Relaxed structures from a DFT study of H on C's site in SiC (F-43m)

They can include metastable forms and reference structures, such as a clean host or a free molecule. Learned potentials proposed many of the starting structures, and made any amorphous part.

A periodic cell (C35HSi36, charge +3), relaxed in r2SCAN:
72
Lattice="0 -4.3567 8.7134 8.7134 0 4.3567 -4.3567 8.7134 0" pbc="T T T"
H 1.301 1.075 1.118
C -1.081 3.269 1.082
Si -2.2 4.382 2.201
Si 0.016 6.527 2.192
Si 2.312 -0.106 2.299
Si -0.167 2.361 2.361
C 1.081 -1.07 3.26
C -1.082 1.086 3.274
C 3.271 1.109 3.271
C 1.108 3.274 3.278
C 3.271 5.443 3.269
C -1.088 5.453 3.274
C 1.093 7.628 3.271
Si 2.163 6.514 4.345
Si 0.01 0.01 4.384
Si 4.377 -0.003 4.375
Si -2.198 2.205 4.386
Si 2.186 2.182 4.387
Si 6.521 2.181 4.365
Si -0.012 4.382 4.388
Si 4.36 4.351 4.361
Si -2.164 6.535 4.377
C 5.448 5.448 5.444
C -3.266 5.455 5.446
C 3.272 -1.081 5.452
C 1.089 1.097 5.459
C 5.448 1.099 5.451
C -1.088 3.276 5.46
C 3.272 3.272 5.451
C 1.102 5.45 5.457
C 3.277 7.633 5.46
Si 0.009 -2.172 6.523
Si 4.382 -2.155 6.53
Si 2.198 0.024 6.533
Si 6.524 0.014 6.534
Si 4.357 2.19 6.542
Si -2.179 4.372 6.526
Si 2.191 4.359 6.546
Si 4.366 6.524 6.538
Si 0.004 2.188 6.553
C 1.08 -1.094 7.643
C 5.46 -1.079 7.628
C -1.083 1.093 7.635
C 3.273 1.096 7.632
C -3.251 3.272 7.628
C 1.094 3.277 7.63
C 5.447 3.274 7.632
C -1.082 5.443 7.633
C 3.276 5.457 7.625
Si 2.32 -2.046 8.595
Si 6.552 -2.168 8.716
Si 0.009 0.024 8.723
Si 4.376 0.02 8.703
Si -2.173 2.165 8.721
Si 2.182 2.187 8.712
Si 0.028 4.364 8.719
Si 4.354 4.367 8.715
C 5.457 -3.255 9.805
C 3.273 -1.086 9.824
C 7.635 -1.081 9.809
C 1.093 1.098 9.806
C 5.455 1.088 9.818
C -1.086 3.277 9.792
C 3.272 3.272 9.804
Si 4.385 -2.173 10.899
Si 2.179 0.019 10.891
Si 6.548 0 10.905
Si 4.342 2.16 10.87
Si 2.166 4.346 10.871
C 7.633 -3.249 11.988
C 5.455 -1.087 11.988
Si 4.192 4.188 12.898

A periodic cell (C35HSi36, charge +1), relaxed in r2SCAN:
72
Lattice="0 -4.3567 8.7134 8.7134 0 4.3567 -4.3567 8.7134 0" pbc="T T T"
C -1.135 3.285 1.085
Si -0.116 2.105 2.123
Si 2.323 -0.055 2.24
Si -2.207 4.368 2.186
Si 2.17 4.352 2.184
Si 0.014 6.516 2.191
C 1.084 -1.044 3.233
C 1.075 3.201 3.213
C -1.138 1.081 3.301
C 3.286 1.105 3.291
C -1.101 5.444 3.267
C 3.253 5.453 3.275
C 1.08 7.626 3.274
Si -0.016 4.325 4.333
Si -0.015 0.014 4.367
Si 4.371 -0.002 4.381
Si 8.595 0.069 4.439
Si 2.163 2.174 4.364
Si 6.498 2.203 4.356
Si 4.34 4.369 4.361
Si -2.177 6.543 4.356
Si 2.165 6.532 4.355
C 3.261 -1.086 5.45
C 3.254 3.269 5.442
C 1.092 5.428 5.42
C -3.28 5.465 5.442
C 5.426 5.461 5.449
C 1.078 1.081 5.464
C 5.437 1.099 5.459
C -1.104 3.271 5.457
C 3.214 7.617 5.474
Si -0.014 -2.179 6.546
Si -0.009 2.184 6.547
Si 4.342 2.189 6.539
Si -2.191 4.375 6.539
Si 2.178 4.36 6.532
Si 0.024 6.535 6.506
Si 4.338 6.546 6.531
Si 2.182 -0.001 6.552
Si 6.5 -0.003 6.562
C 5.424 -1.087 7.64
C -1.098 1.097 7.636
C 3.262 1.093 7.634
C 1.096 3.266 7.625
C 5.427 3.276 7.632
C -1.05 5.439 7.586
C 3.259 5.458 7.627
C 1.086 -1.129 7.677
C -3.287 3.349 7.7
Si 2.359 -2.108 8.648
Si 6.531 -2.17 8.72
Si -0.015 0.002 8.736
Si 4.371 0.041 8.727
Si -2.195 2.19 8.725
Si 2.178 2.183 8.724
Si 6.512 2.197 8.732
Si 0.022 4.356 8.706
Si 4.342 4.368 8.717
H 2.109 -3.256 9.758
C 5.437 -3.26 9.804
C 7.62 -1.081 9.813
C 3.301 -1.049 9.822
C 1.09 1.082 9.808
C 5.431 1.123 9.84
C -1.064 3.25 9.794
C 3.259 3.281 9.815
Si 4.372 -2.164 10.9
Si 6.528 0.016 10.902
Si 4.339 2.214 10.927
Si 2.162 4.361 10.896
C 7.579 -3.241 11.98
C 5.429 -1.068 11.984

A periodic cell (C35HSi36, charge -1), relaxed in r2SCAN:
72
Lattice="0 -4.3567 8.7134 8.7134 0 4.3567 -4.3567 8.7134 0" pbc="T T T"
C -1.022 3.2 1.091
Si 2.126 0.172 2.233
Si 0.073 1.961 2.185
Si -2.139 4.32 2.178
Si 2.173 4.338 2.181
Si -0.028 6.555 2.178
C 1.092 -1.081 3.282
C -1.103 1.048 3.327
C 3.319 1.113 3.334
C 1.097 3.23 3.264
C -1.085 5.434 3.268
C 3.268 5.429 3.266
C 1.086 7.616 3.266
Si 0.005 4.327 4.344
Si 2.18 6.51 4.349
Si -0.001 -0.018 4.387
Si 4.381 0.001 4.374
Si 8.612 0.036 4.363
Si -2.166 2.158 4.374
Si 2.199 2.191 4.381
Si 6.556 2.162 4.36
Si 4.365 4.354 4.368
Si -2.172 6.536 4.355
C 3.284 -1.094 5.442
C 1.103 5.425 5.431
C 3.242 7.572 5.449
C 1.102 1.087 5.455
C 5.476 1.079 5.467
C -1.087 3.254 5.451
C 3.284 3.272 5.473
C -3.261 5.438 5.452
C 5.462 5.431 5.458
Si 0.003 -2.189 6.547
Si 2.195 -0.001 6.534
Si 0.006 2.172 6.544
Si 4.378 2.172 6.545
Si -2.175 4.348 6.541
Si 2.185 4.358 6.546
Si 0.028 6.522 6.508
Si 4.364 6.534 6.545
Si 6.556 -0.02 6.552
C 1.113 -1.085 7.614
C 5.449 -1.099 7.625
C -1.084 1.09 7.647
C 3.28 1.085 7.627
C -3.291 3.27 7.637
C 1.09 3.264 7.636
C 5.466 3.255 7.635
C -1.033 5.432 7.557
C 3.274 5.443 7.639
Si 2.286 -2.188 8.661
Si 6.534 -2.182 8.725
Si 0.022 -0.023 8.721
Si 4.373 0.004 8.717
Si -2.194 2.198 8.725
Si 2.182 2.171 8.715
Si -0.02 4.365 8.71
Si 4.366 4.35 8.718
H 1.128 -3.238 8.88
C 5.424 -3.269 9.795
C 3.296 -1.069 9.803
C 7.624 -1.102 9.825
C 1.083 1.095 9.809
C 5.448 1.088 9.818
C -1.148 3.325 9.811
C 3.267 3.259 9.799
Si 4.362 -2.172 10.907
Si 6.541 0.003 10.908
Si 4.35 2.171 10.901
Si 2.155 4.348 10.87
C 7.568 -3.274 11.926
C 5.457 -1.087 11.998

A periodic cell (C35HSi36, charge -1, atomic moments summing to 0.7 μB), relaxed in r2SCAN:
72
Lattice="0 -4.3567 8.7134 8.7134 0 4.3567 -4.3567 8.7134 0" pbc="T T T"
Si -0.092 0.128 0.13
C -1.144 3.288 1.065
Si -0.106 2.063 2.055
Si 2.259 -0.058 2.217
Si -2.202 4.364 2.174
Si 0.013 6.511 2.183
C 1.069 3.193 3.191
C 1.085 -1.098 3.275
C -1.138 1.073 3.288
C 3.287 1.082 3.293
C -1.099 5.434 3.263
C 3.246 5.446 3.267
C 1.083 7.619 3.273
Si 2.162 2.164 4.336
Si 6.495 2.197 4.344
Si -0.018 4.318 4.325
Si -0.016 0.004 4.354
Si 4.362 -0.004 4.372
Si 4.337 4.368 4.354
Si -2.183 6.523 4.366
Si 2.17 6.529 4.356
C 3.26 -1.093 5.445
C 1.076 1.091 5.438
C 3.248 3.266 5.431
C 1.085 5.429 5.418
C 5.423 5.456 5.447
C 5.436 1.093 5.454
C -1.109 3.267 5.45
C -3.282 5.446 5.455
C 3.221 7.614 5.47
Si -0.02 -2.175 6.539
Si 2.171 0.009 6.526
Si -0.013 2.18 6.533
Si 4.34 2.185 6.53
Si 2.17 4.357 6.526
Si 0.005 6.525 6.515
Si 4.338 6.543 6.536
Si 6.501 -0.007 6.554
Si -2.192 4.372 6.552
C 1.079 -1.08 7.614
C 5.42 -1.091 7.632
C -1.108 1.101 7.626
C 3.257 1.095 7.621
C 1.084 3.265 7.62
C 5.427 3.273 7.625
C -1.065 5.445 7.593
C 3.253 5.449 7.626
C -3.29 3.348 7.707
Si 6.519 -2.175 8.716
Si 2.25 -2.135 8.665
Si -0.02 0.002 8.712
Si 4.355 0.028 8.721
Si -2.194 2.197 8.733
Si 2.17 2.177 8.716
Si 6.518 2.186 8.721
Si -0.002 4.355 8.711
Si 4.341 4.363 8.719
H 2.062 -3.282 9.79
C 5.428 -3.266 9.802
C 3.286 -1.059 9.798
C 7.609 -1.083 9.803
C 1.087 1.073 9.798
C 5.428 1.118 9.828
C -1.052 3.229 9.806
C 3.253 3.274 9.811
Si 4.344 -2.175 10.887
Si 2.167 -0.017 10.876
Si 6.517 0.015 10.894
Si 4.338 2.212 10.928
Si 2.161 4.361 10.894
C 7.577 -3.243 11.971
C 5.416 -1.075 11.972

A periodic cell (C35HSi36, atomic moments summing to 0.4 μB), relaxed in r2SCAN:
72
Lattice="0 -4.3567 8.7134 8.7134 0 4.3567 -4.3567 8.7134 0" pbc="T T T"
C -1 3.177 1.101
Si -2.131 4.31 2.185
Si 2.169 4.356 2.183
Si -0.035 6.566 2.18
Si 2.084 0.115 2.274
Si 0.104 2.039 2.261
C 1.079 -1.102 3.306
C -1.095 1.054 3.314
C 3.289 1.109 3.315
C 1.112 3.266 3.295
C -1.083 5.437 3.269
C 3.275 5.432 3.267
C 1.089 7.622 3.264
Si 2.187 6.523 4.346
Si -0.008 -0.021 4.397
Si 4.373 0.001 4.366
Si -2.169 2.16 4.373
Si 2.2 2.196 4.393
Si 6.556 2.158 4.367
Si 0.007 4.349 4.36
Si 4.366 4.35 4.372
Si -2.17 6.524 4.365
C 3.282 -1.091 5.44
C -1.081 3.254 5.448
C 1.114 5.439 5.436
C 3.279 7.602 5.449
C 1.094 1.095 5.451
C 5.469 1.077 5.461
C 3.285 3.271 5.478
C -3.261 5.434 5.453
C 5.472 5.42 5.462
Si 0.003 -2.188 6.536
Si 2.195 0.012 6.519
Si 6.554 -0.012 6.549
Si 4.377 2.171 6.548
Si -2.169 4.344 6.527
Si 0.03 6.533 6.508
Si 4.374 6.52 6.55
Si 0.003 2.172 6.55
Si 2.185 4.359 6.551
C 1.096 -1.064 7.593
C 5.453 -1.1 7.624
C 3.275 1.084 7.627
C -3.266 3.239 7.608
C 1.084 3.268 7.638
C 5.467 3.252 7.635
C -1.044 5.437 7.568
C 3.273 5.444 7.638
C -1.087 1.085 7.651
Si 2.261 -2.136 8.596
Si 6.536 -2.182 8.724
Si 0.017 -0.016 8.724
Si 4.365 -0.005 8.709
Si -2.187 2.184 8.731
Si 2.177 2.174 8.713
Si 4.367 4.348 8.716
Si -0.018 4.367 8.715
H 1.129 -3.253 8.868
C 5.429 -3.267 9.799
C 3.264 -1.091 9.805
C 7.615 -1.102 9.83
C 1.074 1.104 9.811
C 5.448 1.074 9.812
C -1.17 3.347 9.816
C 3.269 3.258 9.796
Si 4.357 -2.179 10.906
Si 6.535 -0.004 10.916
Si 4.351 2.157 10.881
Si 2.162 4.347 10.869
C 7.593 -3.277 11.945
C 5.453 -1.098 12.003
Si 4.292 4.312 12.989

A periodic cell (C35HSi36, charge +2, atomic moments summing to 0.4 μB), relaxed in r2SCAN:
72
Lattice="0 -4.3567 8.7134 8.7134 0 4.3567 -4.3567 8.7134 0" pbc="T T T"
C -1.117 3.288 1.083
Si -2.207 4.378 2.195
Si 2.176 4.364 2.182
Si 0.015 6.523 2.189
Si 2.322 -0.069 2.255
Si -0.16 2.27 2.28
C 1.084 -1.048 3.238
C -1.121 1.081 3.297
C 3.282 1.111 3.28
C 1.093 3.245 3.256
C 3.262 5.449 3.275
C -1.093 5.45 3.268
C 1.085 7.628 3.272
Si 2.159 6.522 4.35
Si 4.194 8.624 4.272
Si -0.001 0.012 4.375
Si 4.371 -0.001 4.378
Si 2.176 2.176 4.379
Si 6.509 2.192 4.363
Si -0.016 4.357 4.364
Si 4.351 4.361 4.362
Si -2.17 6.545 4.36
C 3.265 3.271 5.447
C 1.094 5.44 5.441
C -3.272 5.462 5.441
C 5.435 5.459 5.446
C 3.266 -1.084 5.451
C 1.085 1.086 5.463
C 5.441 1.099 5.456
C -1.096 3.271 5.458
C 3.237 7.62 5.471
Si 0.001 -2.174 6.534
Si 2.189 0.005 6.548
Si 6.508 0.006 6.55
Si 0 2.186 6.549
Si 4.348 2.188 6.543
Si -2.181 4.375 6.528
Si 2.186 4.36 6.538
Si 0.021 6.545 6.521
Si 4.352 6.538 6.535
C 5.439 -1.084 7.635
C -1.087 1.095 7.635
C 3.268 1.092 7.635
C 1.099 3.27 7.625
C 5.436 3.275 7.633
C -1.064 5.437 7.608
C 3.268 5.459 7.626
C 1.085 -1.119 7.667
C -3.265 3.303 7.654
Si 2.331 -2.102 8.644
Si 6.542 -2.168 8.717
Si 0 0.012 8.729
Si 4.37 0.024 8.719
Si -2.181 2.176 8.723
Si 2.182 2.184 8.718
Si 6.51 2.201 8.741
Si 0.03 4.359 8.707
Si 4.348 4.368 8.716
H 1.75 -3.259 9.77
C 5.448 -3.256 9.802
C 3.288 -1.071 9.828
C 7.629 -1.081 9.811
C 1.093 1.09 9.808
C 5.441 1.101 9.83
C -1.069 3.264 9.788
C 3.266 3.277 9.81
Si 4.383 -2.166 10.901
Si 6.54 0.008 10.905
Si 4.338 2.182 10.896
Si 2.161 4.353 10.881
C 7.6 -3.241 11.977
C 5.445 -1.076 11.988

A periodic cell (C35HSi36, charge +3), relaxed in r2SCAN:
72
Lattice="0 -4.3567 8.7134 8.7134 0 4.3567 -4.3567 8.7134 0" pbc="T T T"
H 1.133 1.067 1.077
C -1.085 3.264 1.073
Si -2.201 4.372 2.193
Si 0.013 6.525 2.187
Si 2.309 -0.127 2.306
Si -0.149 2.328 2.327
C 1.071 -1.082 3.258
C -1.089 1.076 3.265
C 3.26 1.106 3.262
C 1.107 3.264 3.267
C -1.09 5.447 3.264
C 3.268 5.442 3.266
C 1.088 7.628 3.266
Si 2.163 6.517 4.341
Si 0.001 0.004 4.378
Si 4.369 -0.009 4.369
Si 2.178 2.177 4.382
Si 6.514 2.177 4.359
Si 4.353 4.347 4.355
Si -0.014 4.371 4.374
Si -2.168 6.525 4.369
C 3.264 -1.088 5.446
C 5.438 1.094 5.445
C -1.091 3.268 5.45
C 3.265 3.266 5.445
C -3.271 5.449 5.44
C 1.098 5.445 5.447
C 5.444 5.441 5.437
C 1.081 1.091 5.453
C 3.274 7.63 5.457
Si 0.001 -2.177 6.514
Si 4.375 -2.162 6.523
Si 2.191 0.02 6.526
Si 6.516 0.005 6.529
Si -0.001 2.185 6.546
Si 4.35 2.184 6.538
Si -2.181 4.364 6.517
Si 2.185 4.354 6.539
Si 4.358 6.514 6.531
C 1.071 -1.093 7.631
C 5.449 -1.086 7.625
C -1.09 1.09 7.627
C 3.266 1.09 7.628
C -3.252 3.273 7.626
C 1.089 3.272 7.625
C 5.444 3.266 7.625
C -1.09 5.436 7.629
C 3.269 5.449 7.621
Si 2.313 -2.043 8.58
Si 6.545 -2.174 8.709
Si 0.002 0.023 8.716
Si 4.368 0.015 8.7
Si -2.179 2.16 8.714
Si 2.179 2.187 8.709
Si 6.515 2.196 8.732
Si 0.026 4.362 8.714
Si 4.351 4.359 8.708
C 5.454 -3.259 9.802
C 3.262 -1.093 9.824
C 7.625 -1.087 9.803
C 1.089 1.096 9.8
C 5.448 1.084 9.814
C -1.093 3.276 9.783
C 3.27 3.269 9.802
Si 4.379 -2.178 10.893
Si 2.173 0.019 10.889
Si 6.541 -0.005 10.9
Si 4.341 2.163 10.872
Si 2.169 4.346 10.873
C 7.629 -3.249 11.985
C 5.447 -1.092 11.982
Si 4.221 4.219 12.928

A periodic cell (C35HSi36, charge +3), relaxed in r2SCAN:
72
Lattice="0 -4.3567 8.7134 8.7134 0 4.3567 -4.3567 8.7134 0" pbc="T T T"
H 1.233 1.205 0.962
C -1.083 3.263 1.078
Si -2.201 4.369 2.198
Si 0.025 6.507 2.193
Si 2.355 -0.164 2.341
Si -0.163 2.348 2.348
C 1.082 -1.085 3.262
C -1.079 1.076 3.267
C 3.273 1.097 3.268
C 1.108 3.261 3.273
C -1.087 5.44 3.272
C 3.272 5.432 3.267
C 1.096 7.616 3.269
Si 2.166 6.502 4.344
Si 0.01 0.002 4.382
Si 4.384 -0.019 4.38
Si 2.182 2.169 4.383
Si 6.523 2.169 4.36
Si 4.359 4.339 4.357
Si -0.009 4.368 4.385
Si -2.161 6.515 4.382
C 5.449 1.088 5.448
C 3.27 3.258 5.446
C -3.267 5.44 5.446
C 5.448 5.436 5.441
C 3.275 -1.095 5.451
C 1.091 1.084 5.456
C -1.087 3.261 5.455
C 1.101 5.44 5.455
C 3.282 7.623 5.457
Si 0.009 -2.18 6.519
Si 4.379 -2.171 6.535
Si 2.197 0.009 6.533
Si 6.526 0.002 6.532
Si 0.004 2.176 6.549
Si 4.356 2.176 6.539
Si 2.192 4.348 6.542
Si -2.175 4.357 6.524
Si 4.367 6.51 6.535
C 1.081 -1.1 7.632
C 5.46 -1.09 7.625
C -1.084 1.083 7.633
C 3.273 1.084 7.629
C -3.25 3.262 7.627
C 1.094 3.265 7.626
C 5.447 3.261 7.628
C -1.085 5.429 7.633
C 3.276 5.445 7.622
Si 2.289 -2.079 8.61
Si 6.552 -2.178 8.711
Si 0.011 0.012 8.716
Si 4.37 0.003 8.701
Si -2.175 2.152 8.719
Si 2.183 2.177 8.709
Si 6.514 2.191 8.74
Si 0.029 4.355 8.714
Si 4.356 4.354 8.711
C 5.458 -3.266 9.801
C 3.269 -1.1 9.82
C 7.634 -1.091 9.804
C 1.096 1.085 9.802
C 5.452 1.074 9.815
C -1.083 3.263 9.79
C 3.274 3.26 9.8
Si 4.384 -2.183 10.891
Si 2.181 0.005 10.889
Si 6.547 -0.011 10.902
Si 4.343 2.15 10.869
Si 2.168 4.336 10.867
C 7.631 -3.261 11.98
C 5.454 -1.1 11.985
Si 4.199 4.187 12.898

A periodic cell (C35HSi36, charge +2, atomic moments summing to 0.5 μB), relaxed in r2SCAN:
72
Lattice="0 -4.3567 8.7134 8.7134 0 4.3567 -4.3567 8.7134 0" pbc="T T T"
C -1.136 3.317 1.094
H 0.612 1.312 1.378
Si -2.221 4.403 2.191
Si 2.155 4.372 2.18
Si 0.006 6.536 2.187
Si 2.311 -0.098 2.266
Si -0.156 2.294 2.286
C 1.064 -1.04 3.247
C -1.146 1.115 3.307
C 3.25 1.123 3.261
C 1.068 3.292 3.277
C -1.109 5.477 3.272
C 3.249 5.463 3.266
C 1.075 7.649 3.269
Si 2.157 6.544 4.344
Si -0.023 0.039 4.371
Si 4.356 0.019 4.372
Si 2.156 2.205 4.367
Si 6.505 2.214 4.369
Si -0.024 4.391 4.371
Si 4.338 4.374 4.357
Si -2.186 6.559 4.368
C 3.254 -1.063 5.448
C 1.073 1.112 5.449
C 5.428 1.119 5.449
C 3.252 3.287 5.444
C -3.284 5.475 5.444
C 1.091 5.472 5.44
C 5.42 5.477 5.442
C -1.106 3.292 5.454
C 3.262 7.669 5.456
Si -0.008 -2.152 6.527
Si 4.371 -2.143 6.518
Si 2.173 0.036 6.533
Si 6.506 0.039 6.546
Si -0.012 2.203 6.542
Si 4.338 2.207 6.54
Si -2.187 4.385 6.52
Si 2.173 4.379 6.535
Si 4.342 6.555 6.531
C 1.072 -1.085 7.643
C 5.435 -1.066 7.626
C -1.096 1.106 7.628
C 3.253 1.109 7.628
C -3.267 3.29 7.623
C 1.083 3.289 7.622
C 5.422 3.297 7.631
C -1.068 5.452 7.598
C 3.256 5.477 7.621
Si 2.306 -2.083 8.594
Si 6.53 -2.15 8.713
Si -0.015 0.025 8.729
Si 4.351 0.033 8.706
Si -2.189 2.18 8.712
Si 2.166 2.2 8.712
Si 6.49 2.215 8.741
Si 0.016 4.377 8.707
Si 4.335 4.386 8.713
C 5.439 -3.24 9.803
C 3.255 -1.078 9.816
C 7.616 -1.066 9.806
C 1.082 1.104 9.803
C 5.423 1.109 9.823
C -1.081 3.273 9.781
C 3.252 3.292 9.806
Si 4.36 -2.156 10.893
Si 6.525 0.021 10.899
Si 4.324 2.183 10.877
Si 2.155 4.372 10.88
C 7.616 -3.226 11.993
C 5.431 -1.067 11.981
Si 4.235 4.264 12.943

A periodic cell (C35HSi36, charge +1), relaxed in r2SCAN:
72
Lattice="0 -4.3567 8.7134 8.7134 0 4.3567 -4.3567 8.7134 0" pbc="T T T"
C -1.063 3.22 1.087
Si -2.171 4.335 2.186
Si -0.009 6.538 2.18
Si 2.133 -0.063 2.267
Si -0.066 2.098 2.254
C 3.234 1.095 3.242
C 1.095 3.231 3.239
C 1.056 -1.134 3.307
C -1.141 1.05 3.32
C -1.09 5.435 3.263
C 3.268 5.431 3.261
C 1.091 7.62 3.261
Si 4.356 -0.007 4.341
Si -0.005 4.334 4.342
Si 2.175 6.506 4.337
Si -0.024 -0.023 4.391
Si 2.172 2.177 4.357
Si 6.529 2.169 4.362
Si 4.351 4.341 4.358
Si -2.173 6.51 4.374
Si 4.279 8.642 4.388
C 3.278 -1.09 5.427
C 1.081 1.092 5.434
C 5.44 1.079 5.441
C -1.091 3.256 5.449
C 3.264 3.255 5.445
C 1.115 5.423 5.411
C 5.446 5.424 5.45
C -3.265 5.431 5.457
C 3.239 7.58 5.471
Si 0.017 -2.185 6.543
Si 2.192 0.025 6.503
Si 6.513 -0.018 6.548
Si -0.004 2.168 6.543
Si 4.358 2.177 6.533
Si 2.177 4.341 6.535
Si -2.16 4.363 6.537
Si 0.049 6.533 6.483
Si 4.344 6.494 6.553
C -1.003 5.449 7.541
C 1.107 -1.056 7.58
C 5.446 -1.099 7.626
C -1.094 1.076 7.639
C 3.274 1.093 7.619
C 1.084 3.256 7.629
C 5.448 3.256 7.629
C 3.258 5.423 7.636
C -3.258 3.294 7.668
Si 2.348 -2.067 8.532
Si 6.535 -2.188 8.72
Si 0.015 -0.015 8.714
Si 4.378 0.023 8.709
Si -2.184 2.165 8.727
Si 2.179 2.175 8.712
Si 6.52 2.176 8.738
Si 4.358 4.345 8.72
Si 0.007 4.367 8.704
H 1.587 -3.033 9.235
C 5.45 -3.274 9.811
C 3.299 -1.064 9.786
C 7.612 -1.112 9.828
C 1.08 1.091 9.799
C 5.442 1.095 9.831
C -1.134 3.303 9.797
C 3.271 3.26 9.81
Si 4.353 -2.18 10.877
Si 2.174 -0.011 10.871
Si 6.527 -0.012 10.91
Si 4.348 2.175 10.902
Si 2.186 4.346 10.894
C 7.65 -3.268 12.017
C 5.436 -1.108 11.988

A periodic cell (C71HSi72, charge +3), relaxed in r2SCAN:
144
Lattice="-8.7134 -6.535 6.535 -8.7134 -6.535 -6.535 8.7134 -6.535 6.535" pbc="T T T"
C -9.804 -7.621 -5.434
Si -6.413 -6.646 -4.247
C -7.639 -7.612 -3.281
C -5.449 -5.433 -3.272
Si -10.89 -8.71 -2.183
Si -6.525 -8.731 -2.163
Si -4.34 -6.551 -2.16
Si -8.711 -6.532 -2.158
C -11.98 -9.803 -1.091
C -7.631 -9.8 -1.093
C -3.268 -9.806 -1.087
C -9.804 -7.622 -1.095
C -5.45 -7.624 -1.09
C -3.27 -5.444 -1.09
Si -13.048 -13.069 0.002
Si -8.716 -13.067 0.003
Si -10.884 -10.891 -0.002
Si -6.54 -10.893 0
Si -2.209 -10.898 0.005
Si -8.716 -8.713 0
Si -4.363 -8.719 0.002
Si 0.002 -8.692 0.003
Si -6.537 -6.537 0.007
Si -2.179 -6.536 -0.001
Si -4.362 -4.36 -0.001
Si -0.004 -4.366 -0.002
Si -2.209 -2.207 -0.021
C -11.978 -11.982 1.089
C -7.626 -11.982 1.088
C -3.279 -11.982 1.088
H 1.311 -12.009 1.118
C -9.802 -9.803 1.086
C -5.452 -9.802 1.088
C -1.089 -9.809 1.076
C -7.628 -7.624 1.088
C -3.272 -7.625 1.084
C 1.086 -7.621 1.089
C -5.446 -5.447 1.089
C -1.095 -5.446 1.088
C -3.273 -3.269 1.093
C 1.086 -3.272 1.088
Si -10.884 -13.073 2.179
Si -6.54 -13.07 2.177
Si -2.209 -13.065 2.172
Si -13.048 -10.895 2.176
Si -8.716 -10.896 2.174
Si -4.373 -10.89 2.179
Si -10.893 -8.721 2.17
Si -6.539 -8.712 2.174
Si -2.209 -8.687 2.198
Si 2.174 -8.69 2.173
Si -8.718 -6.537 2.169
Si -4.362 -6.533 2.178
Si -0.004 -6.527 2.179
Si -2.178 -4.357 2.177
Si 2.176 -4.366 2.179
Si 0.003 -2.2 2.174
Si -0.174 -10.717 2.355
C -11.981 -14.16 3.268
C -7.631 -14.163 3.27
C -3.269 -14.157 3.264
C -9.802 -11.984 3.267
C -5.452 -11.981 3.268
C -1.091 -11.994 3.263
C -11.984 -9.805 3.266
C -7.622 -9.805 3.264
C -3.276 -9.802 3.269
C 1.1 -9.803 3.267
C -9.807 -7.627 3.264
C -5.449 -7.623 3.268
C -1.093 -7.622 3.269
C 3.264 -7.627 3.265
C -3.269 -5.45 3.267
C 1.085 -5.446 3.266
C -1.09 -3.264 3.264
C 3.264 -3.268 3.265
Si -6.524 -15.231 4.338
Si -10.893 -10.9 4.349
Si -8.732 -8.744 4.326
Si -6.539 -6.532 4.331
Si -4.337 -4.342 4.335
Si -10.891 -15.253 4.36
Si -8.716 -13.07 4.358
Si -4.363 -13.067 4.351
Si -6.539 -10.895 4.358
Si -2.21 -10.872 4.384
Si 2.174 -10.898 4.38
Si -4.365 -8.709 4.362
Si -0.019 -8.685 4.386
Si 4.347 -8.72 4.351
Si -2.18 -6.529 4.363
Si 2.174 -6.533 4.354
Si -0.002 -4.358 4.354
Si 4.35 -4.36 4.361
C -9.803 -14.165 5.448
C -5.449 -14.16 5.447
C -7.627 -11.982 5.446
C -3.273 -11.986 5.446
C 1.086 -11.981 5.449
C -9.807 -9.806 5.443
C -5.45 -9.801 5.447
C -1.093 -9.802 5.448
C 3.263 -9.806 5.443
C -7.614 -7.625 5.445
C -3.27 -7.624 5.447
C 1.092 -7.623 5.448
C 5.437 -7.627 5.443
C -5.449 -5.461 5.448
C -1.089 -5.445 5.445
C 3.261 -5.447 5.444
C -9.803 -18.505 5.45
C -7.639 -16.352 5.459
Si -6.398 -17.304 6.41
Si -8.888 -6.714 6.358
Si -4.337 -15.229 6.519
Si -6.537 -13.063 6.534
Si -2.178 -13.07 6.534
Si -4.362 -10.892 6.537
Si -0.004 -10.891 6.543
Si -6.539 -8.738 6.539
Si -2.179 -8.707 6.542
Si 2.175 -8.716 6.538
Si 4.34 -6.538 6.532
C -5.449 -16.341 7.638
C -3.269 -14.16 7.626
C -5.446 -11.982 7.623
C -1.095 -11.982 7.624
C -3.27 -9.803 7.621
C 1.086 -9.804 7.624
C -5.45 -7.621 7.61
C -1.089 -7.625 7.626
C 3.261 -7.626 7.623
Si -4.362 -13.071 8.71
Si -2.179 -10.893 8.713
Si 2.176 -10.892 8.704
Si -4.34 -8.733 8.728
Si -0.003 -8.716 8.712
Si 4.35 -8.709 8.709
C -3.272 -11.978 9.802
C 1.086 -11.982 9.798
C -1.09 -9.806 9.807
C 3.264 -9.805 9.801
Si -2.209 -13.091 10.863
Si 0.002 -10.897 10.869
